Tetragonal HfAu2Zn from first principles

HfAu2Zn was modelled from ScAu2Zn (P4/mmm) by replacing Sc by Hf.

How was it computed?
Our DFT code relaxed the cell in PBEsol, with our DFT code's soft PAW datasets, plane waves to 420 eV, Gaussian smearing of 0.1 eV. A copy was also relaxed with the machine-learned potential MACE-MPA-0.

Computing times, on virtual CPUs of a shared AMD EPYC server
Method | k-points | One run
PBEsol (our DFT code) | 12×12×6 | 27 s on 1 CPU
r2SCAN (our DFT code) | 12×12×6 | 41 s on 1 CPU
OFR2 (VASP) | 12×12×6 | not given
HSE06 (our DFT code) | 10×10×5 | 33 s on 4 CPUs
HISS (our DFT code) | 10×10×5 | 30 s on 4 CPUs
MACE-MPA-0 | n/a | under 1 s on 1 CPU
One run is the wall time to compute the 4-atom cell from scratch, at fixed geometry with those k-points, plus any analysis of its bands, orbitals and charges, which differs between methods.

PBEsol: This metal's shear constants change too much with the k-mesh or smearing to give. The plasma energy is the unscreened one, from the bands' slopes on the Fermi surface, which was sampled on a fine grid of its own, and not on the k-mesh. It is not the plasmon's energy, which is shifted by transitions between bands. Among metals that have been measured, Drude fits to optical data mostly come within 10% of such values for simple and noble metals. They are up to about 40% lower for transition metals and their compounds, and lower still for strongly correlated ones. The mean over directions is a root mean square. Spin-orbit coupling can matter with Au and Hf: in tests on metals with 5d elements, it lowered the plasma energy by 5% typically and 17% at most. The resistivity is only the part that phonons cause in a perfect, ordered crystal, by the Boltzmann equation with harmonic phonons and no thermal expansion. In tests, half of 74 compounds measured 1.1 to 2 times r2SCAN's value, or 1.2 to 2.1 times PBEsol's, in part from their defects. A quarter measured more, carbides often several times as much, and a few about a third less than was computed. Spin-orbit coupling is left out, and can matter with Au or Hf: in tests with Ta, W, Re, Ir and Pt, leaving it out put the resistivity 4 to 36% low. The mean over directions is the inverse of the mean conductivity, and is near a polycrystal's value.

What does the calculation predict?
Method | Formation energy (eV/atom) | Volume per atom (Å³) | Resistivity from phonons at 300 K (mean over directions), in μΩ cm | Drude plasma energy (mean over directions), in eV
PBEsol | −0.407 | 16.98 | 15.9 | 6.61
MACE-MPA-0 | −0.388 | 17.82 | n/a | n/a

It has no band gap in PBEsol. It has none in HSE06 or HISS either.

What is known of its stability?
At 0 K, PBEsol finds no imaginary vibration in a supercell of 128 atoms, though r2SCAN in our DFT code finds an imaginary vibration in a supercell of 400 atoms, which may only come from too few k-points.

Where are the atoms?
The crystal is tetragonal (P4/mmm). Its primitive cell in extended XYZ format, in Å:
4
Lattice="3.1163 0 0 0 3.1163 0 0 0 6.9942" pbc="T T T"
Hf 0 0 0
Zn 0 0 3.497
Au 1.558 1.558 1.9
Au 1.558 1.558 5.094